Relaxed structures: BaRuO3

The amount of Fe in BaRuO3 was varied, by putting it in place of one Ru atom in cells of 30 and 20 atoms. In each cell the atoms and the lattice relaxed.

Fe substituting for Ru in BaRuO3 (P63mc), 16.7% Fe, spin-polarized, relaxed in r2SCAN (doubtful: the run may have ended in a false, metastable or unconverged electronic or spin state):
{"group": "R3", "cell": {"a": 9.944, "c": 15.011}, "sites": [["Ba", "9b", 0.0007, 0.331, 0.0148], ["Ba", "9b", 0.0026, 0.6672, 0.5207], ["Fe", "3a", 0, 0, 0.9428], ["O", "9b", 0.0001, 0.8497, 0.0193], ["O", "9b", 0.0005, 0.1558, 0.5258], ["O", "9b", 0.0006, 0.8428, 0.6956], ["O", "9b", 0.1499, 0.0001, 0.8653], ["O", "9b", 0.1551, 0.1547, 0.359], ["O", "9b", 0.1578, 0.0006, 0.1898], ["Ru", "3a", 0, 0, 0.1073], ["Ru", "3a", 0, 0, 0.2716], ["Ru", "3a", 0, 0, 0.4427], ["Ru", "3a", 0, 0, 0.6124], ["Ru", "3a", 0, 0, 0.7768]]}

Fe substituting for Ru in BaRuO3 (P63mc), 16.7% Fe, spin-polarized, relaxed in PBEsol (doubtful):
{"group": "R3", "cell": {"a": 9.822, "c": 15.069}, "sites": [["Ba", "9b", 0.0006, 0.3297, 0.3384], ["Ba", "9b", 0.0016, 0.6667, 0.8416], ["Fe", "3a", 0, 0, 0.2781], ["O", "9b", 0.0003, 0.8497, 0.3566], ["O", "9b", 0.0005, 0.8423, 0.0309], ["O", "9b", 0.0008, 0.1552, 0.8633], ["O", "9b", 0.1504, 0.0005, 0.2008], ["O", "9b", 0.1555, 0.1548, 0.6941], ["O", "9b", 0.1585, 0.0005, 0.5266], ["Ru", "3a", 0, 0, 0.113], ["Ru", "3a", 0, 0, 0.4429], ["Ru", "3a", 0, 0, 0.608], ["Ru", "3a", 0, 0, 0.7778], ["Ru", "3a", 0, 0, 0.9482]]}

Fe substituting for Ru in BaRuO3 (P63mc), 16.7% Fe, spin-polarized, relaxed in HSE06 (doubtful: the run may have ended in a false, metastable or unconverged electronic or spin state):
{"group": "R3", "cell": {"a": 9.991, "c": 15.031}, "sites": [["Ba", "9b", 0.0007, 0.671, 0.5093], ["Ba", "9b", 0.0041, 0.3338, 0.0047], ["Fe", "3a", 0, 0, 0.9447], ["O", "9b", 0.0001, 0.8536, 0.0239], ["O", "9b", 0.0002, 0.1524, 0.5286], ["O", "9b", 0.0012, 0.8437, 0.7021], ["O", "9b", 0.1461, 0.0003, 0.8664], ["O", "9b", 0.1547, 0.1546, 0.3621], ["O", "9b", 0.1574, 0.0011, 0.1886], ["Ru", "3a", 0, 0, 0.1125], ["Ru", "3a", 0, 0, 0.2747], ["Ru", "3a", 0, 0, 0.4435], ["Ru", "3a", 0, 0, 0.6158], ["Ru", "3a", 0, 0, 0.7766]]}

Fe substituting for Ru in BaRuO3 (P63mc), 25% Fe, spin-polarized, relaxed in r2SCAN (doubtful: the run may have ended in a false, metastable or unconverged electronic or spin state):
20
Lattice="5.7389 0 0 -2.8695 4.9701 0 0 0 9.9575" pbc="T T T"
Fe 2.869 1.657 0.93
Ba 0 3.313 1.94
O 1.563 0.902 2.081
O 4.176 0.902 2.081
O 2.869 3.165 2.081
Ru 2.869 1.657 3.364
Ba 0 0 4.495
O 2.869 0.115 4.644
O 1.535 2.427 4.644
O 4.204 2.427 4.644
Ru 2.869 1.657 5.926
Ba 0 3.313 6.943
O 1.5 0.866 7.153
O 4.238 0.866 7.153
O 2.869 3.238 7.153
Ru 2.869 1.657 8.364
Ba 0 0 9.593
O 2.869 0.186 9.694
O 1.596 2.392 9.694
O 4.143 2.392 9.694

Fe substituting for Ru in BaRuO3 (P63mc), 25% Fe, spin-polarized, relaxed in PBEsol (doubtful):
20
Lattice="5.6601 0 0 -2.83 4.9018 0 0 0 9.9853" pbc="T T T"
Fe 2.83 1.634 0.874
O 1.524 0.88 1.993
O 4.136 0.88 1.993
O 2.83 3.142 1.993
Ba 0 3.268 2.201
Ru 2.83 1.634 3.27
O 2.83 0.137 4.565
O 1.533 2.383 4.565
O 4.127 2.383 4.565
Ba 0 0 4.884
Ru 2.83 1.634 5.874
O 1.471 0.849 7.083
O 4.189 0.849 7.083
O 2.83 3.204 7.083
Ba 0 3.268 7.433
Ru 2.83 1.634 8.327
O 2.83 0.17 9.643
O 1.562 2.366 9.643
O 4.098 2.366 9.643
Ba 0 0 9.872
